Relaxed structures: SnGeSi5C5

Biaxial strain was applied to SnGeSi5C5 in the (001) plane. Positive strain is tensile. Indices refer to the conventional cell of the ordered crystal (Cm). The atoms and the rest of the lattice relaxed, so that the only stress is the imposed one.

SnGeSi5C5 (Cm), -2% biaxial strain in the (001) plane, relaxed in r2SCAN:
{"group": "Cm", "cell": {"a": 16.369, "b": 2.911, "c": 10.188, "beta": 126.34}, "sites": [["C", "2a", 0.0316, 0, 0.837], ["C", "2a", 0.2632, 0, 0.6168], ["C", "2a", 0.2919, 0.5, 0.9092], ["C", "2a", 0.3124, 0.5, 0.4359], ["C", "2a", 0.493, 0, 0.7634], ["Ge", "2a", 0.1966, 0.5, 0.4684], ["Si", "2a", 0.1222, 0, 0.065], ["Si", "2a", 0.2629, 0.5, 0.2211], ["Si", "2a", 0.2816, 0, 0.8085], ["Si", "2a", 0.3621, 0.5, 0.1295], ["Si", "2a", 0.3622, 0, 0.5698], ["Sn", "2a", 0.0205, 0.5, 0.1754]]}

SnGeSi5C5 (Cm), -2% biaxial strain in the (001) plane, relaxed in PBEsol:
{"group": "Cm", "cell": {"a": 16.389, "b": 2.899, "c": 10.224, "beta": 126.61}, "sites": [["C", "2a", 0.0317, 0, 0.8388], ["C", "2a", 0.2631, 0, 0.6157], ["C", "2a", 0.2902, 0.5, 0.9082], ["C", "2a", 0.3135, 0.5, 0.437], ["C", "2a", 0.4942, 0, 0.7673], ["Ge", "2a", 0.1959, 0.5, 0.4644], ["Si", "2a", 0.1225, 0, 0.0673], ["Si", "2a", 0.264, 0.5, 0.2229], ["Si", "2a", 0.2818, 0, 0.8073], ["Si", "2a", 0.3612, 0.5, 0.1285], ["Si", "2a", 0.3632, 0, 0.5723], ["Sn", "2a", 0.0187, 0.5, 0.1704]]}

SnGeSi5C5 (Cm), -1% biaxial strain in the (001) plane, relaxed in r2SCAN:
{"group": "Cm", "cell": {"a": 16.537, "b": 2.94, "c": 10.18, "beta": 126.65}, "sites": [["C", "2a", 0.008, 0.5, 0.2374], ["C", "2a", 0.1881, 0, 0.5645], ["C", "2a", 0.2073, 0, 0.0908], ["C", "2a", 0.236, 0.5, 0.383], ["C", "2a", 0.4692, 0.5, 0.1634], ["Ge", "2a", 0.3023, 0, 0.531], ["Si", "2a", 0.1377, 0, 0.8694], ["Si", "2a", 0.1385, 0.5, 0.431], ["Si", "2a", 0.2171, 0.5, 0.1904], ["Si", "2a", 0.2382, 0, 0.7806], ["Si", "2a", 0.378, 0.5, 0.9347], ["Sn", "2a", 0.4796, 0, 0.8239]]}

SnGeSi5C5 (Cm), -1% biaxial strain in the (001) plane, relaxed in PBEsol:
{"group": "Cm", "cell": {"a": 16.556, "b": 2.929, "c": 10.212, "beta": 126.89}, "sites": [["C", "2a", 0.0307, 0, 0.8384], ["C", "2a", 0.264, 0, 0.6157], ["C", "2a", 0.2915, 0.5, 0.9082], ["C", "2a", 0.313, 0.5, 0.4364], ["C", "2a", 0.4931, 0, 0.7666], ["Ge", "2a", 0.1971, 0.5, 0.4651], ["Si", "2a", 0.1219, 0, 0.0677], ["Si", "2a", 0.2627, 0.5, 0.2208], ["Si", "2a", 0.2833, 0, 0.8085], ["Si", "2a", 0.3615, 0.5, 0.1297], ["Si", "2a", 0.3625, 0, 0.5712], ["Sn", "2a", 0.0187, 0.5, 0.1715]]}

SnGeSi5C5 (Cm), +1% biaxial strain in the (001) plane, relaxed in r2SCAN:
{"group": "Cm", "cell": {"a": 16.813, "b": 3.0, "c": 10.168, "beta": 127.01}, "sites": [["C", "2a", 0.0097, 0.5, 0.7805], ["C", "2a", 0.189, 0, 0.8131], ["C", "2a", 0.2059, 0, 0.3206], ["C", "2a", 0.2345, 0.5, 0.0862], ["C", "2a", 0.4705, 0.5, 0.7768], ["Ge", "2a", 0.3002, 0, 0.0708], ["Si", "2a", 0.1376, 0, 0.4077], ["Si", "2a", 0.1397, 0.5, 0.8471], ["Si", "2a", 0.2147, 0.5, 0.2413], ["Si", "2a", 0.2401, 0, 0.6966], ["Si", "2a", 0.3783, 0.5, 0.8224], ["Sn", "2a", 0.4798, 0, 0.1369]]}

SnGeSi5C5 (Cm), +1% biaxial strain in the (001) plane, relaxed in PBEsol:
{"group": "Cm", "cell": {"a": 16.785, "b": 2.988, "c": 10.194, "beta": 127.02}, "sites": [["C", "2a", 0.0087, 0.5, 0.7827], ["C", "2a", 0.1878, 0, 0.8114], ["C", "2a", 0.2069, 0, 0.3217], ["C", "2a", 0.2344, 0.5, 0.0847], ["C", "2a", 0.4708, 0.5, 0.7795], ["Ge", "2a", 0.3007, 0, 0.0678], ["Si", "2a", 0.1384, 0, 0.4083], ["Si", "2a", 0.1387, 0.5, 0.8469], ["Si", "2a", 0.2142, 0.5, 0.2392], ["Si", "2a", 0.2394, 0, 0.6963], ["Si", "2a", 0.3787, 0.5, 0.826], ["Sn", "2a", 0.4813, 0, 0.1356]]}

SnGeSi5C5 (Cm), +2% biaxial strain in the (001) plane, relaxed in r2SCAN:
{"group": "Cm", "cell": {"a": 16.762, "b": 3.029, "c": 10.163, "beta": 126.34}, "sites": [["C", "2a", 0.0105, 0.5, 0.7812], ["C", "2a", 0.1894, 0, 0.8139], ["C", "2a", 0.2055, 0, 0.3194], ["C", "2a", 0.2337, 0.5, 0.0848], ["C", "2a", 0.471, 0.5, 0.7775], ["Ge", "2a", 0.2992, 0, 0.0694], ["Si", "2a", 0.1378, 0, 0.4088], ["Si", "2a", 0.1403, 0.5, 0.8477], ["Si", "2a", 0.2136, 0.5, 0.2401], ["Si", "2a", 0.241, 0, 0.6971], ["Si", "2a", 0.3783, 0.5, 0.8227], ["Sn", "2a", 0.4797, 0, 0.1374]]}

SnGeSi5C5 (Cm), +2% biaxial strain in the (001) plane, relaxed in PBEsol:
{"group": "Cm", "cell": {"a": 16.732, "b": 3.018, "c": 10.186, "beta": 126.34}, "sites": [["C", "2a", 0.0095, 0.5, 0.7837], ["C", "2a", 0.1882, 0, 0.8122], ["C", "2a", 0.2063, 0, 0.3202], ["C", "2a", 0.2337, 0.5, 0.0834], ["C", "2a", 0.4715, 0.5, 0.7805], ["Ge", "2a", 0.2997, 0, 0.0663], ["Si", "2a", 0.1384, 0, 0.4093], ["Si", "2a", 0.1393, 0.5, 0.8474], ["Si", "2a", 0.213, 0.5, 0.238], ["Si", "2a", 0.2404, 0, 0.6967], ["Si", "2a", 0.3788, 0.5, 0.8266], ["Sn", "2a", 0.4812, 0, 0.1358]]}

SnGeSi5C5 (Cm), +2% biaxial strain in the (001) plane, other dimensions held, relaxed in r2SCAN:
{"group": "Cm", "cell": {"a": 16.887, "b": 3.029, "c": 10.249, "beta": 126.84}, "sites": [["C", "2a", 0.0287, 0, 0.2203], ["C", "2a", 0.2666, 0, 0.9161], ["C", "2a", 0.295, 0.5, 0.683], ["C", "2a", 0.3113, 0.5, 0.1873], ["C", "2a", 0.4895, 0, 0.2172], ["Ge", "2a", 0.2011, 0.5, 0.9309], ["Si", "2a", 0.121, 0, 0.1753], ["Si", "2a", 0.2589, 0.5, 0.3019], ["Si", "2a", 0.2866, 0, 0.7618], ["Si", "2a", 0.3603, 0, 0.1533], ["Si", "2a", 0.3605, 0.5, 0.5913], ["Sn", "2a", 0.0204, 0.5, 0.8615]]}

SnGeSi5C5 (Cm), +2% biaxial strain in the (001) plane, other dimensions held, relaxed in PBEsol:
{"group": "Cm", "cell": {"a": 16.86, "b": 3.018, "c": 10.278, "beta": 126.86}, "sites": [["C", "2a", 0.0095, 0.5, 0.7852], ["C", "2a", 0.1873, 0, 0.8108], ["C", "2a", 0.2057, 0, 0.3174], ["C", "2a", 0.2333, 0.5, 0.0822], ["C", "2a", 0.4718, 0.5, 0.7828], ["Ge", "2a", 0.2992, 0, 0.0659], ["Si", "2a", 0.1386, 0.5, 0.8462], ["Si", "2a", 0.1405, 0, 0.4095], ["Si", "2a", 0.2127, 0.5, 0.2357], ["Si", "2a", 0.2406, 0, 0.698], ["Si", "2a", 0.3796, 0.5, 0.829], ["Sn", "2a", 0.4811, 0, 0.1373]]}
